Mg4Zn2GeO8 (I4/mmm)

This crystal was derived from Mg6GeO8 (Fm-3m) by replacing 33.3% of the Mg by Zn in an ordered pattern.

The DFT code relaxed the cell in r2SCAN, with the DFT code's soft PAW datasets, plane waves to 500 eV, Gaussian smearing of 0.02 eV. That geometry also served for the hybrid HSE06. A copy was also relaxed with PBEsol and the machine-learned potential MACE-MPA-0.

Computing times, on virtual CPUs of a shared AMD EPYC server
Method | k-points | One run
r2SCAN | 6×6×6 | 41 s on 1 CPU
PBEsol | 6×6×6 | 30 s on 1 CPU
r2SCAN+D3(BJ)-ATM | 6×6×6 | 24 s on 1 CPU
HSE06 | 3×3×3 | 40 s on 1 CPU
MACE-MPA-0 | n/a | under 1 s on 1 CPU
One run is the wall time to compute the 15-atom cell from scratch, at fixed geometry with those k-points, plus any analysis of its bands, orbitals and charges, which differs between methods.

Tetragonal, I4/mmm (No. 139), with a = 5.963 Å, c = 8.415 Å
O 4d (0, 1/2, 1/4), 4e (0, 0, 0.227), 8h (0.226, 0.226, 0)
Zn 4c (0, 1/2, 0)
Mg 8f (1/4, 1/4, 1/4)
Ge 2a (0, 0, 0)

Mg has 6 O at 2.11 to 2.12 Å; Zn has 6 O at 2.10 to 2.12 Å; Ge has 6 O at 1.91 Å.

At 0 K, r2SCAN finds no imaginary vibration at the zone centre. Its r2SCAN energy of mixing from Mg6GeO8 and Zn6GeO8 in the Fm-3m structure is −3 meV/atom.

Property | Method and value
Band gap (eV) | r2SCAN gives 3.00, HSE06 gives 4.21, PBEsol gives 2.22
Formation energy (eV/atom) | r2SCAN gives −2.386, PBEsol gives −2.222, MACE-MPA-0 gives −2.281
Volume per atom (Å³) | r2SCAN gives 9.97, PBEsol gives 10.02, MACE-MPA-0 gives 10.43
Mean static permittivity | r2SCAN gives 10.9, PBEsol gives 11.7
Bulk modulus (GPa) | PBEsol gives 150, MACE-MPA-0 gives 136
Harmonic-mean electron mass (m_e) | r2SCAN gives 0.309, PBEsol gives 0.285
Long-wavelength refractive index | r2SCAN gives 1.85, PBEsol gives 1.93

In r2SCAN the gap is nearly direct; the valence edge is mainly O p and Zn d; the conduction edge is mainly Zn s and O s.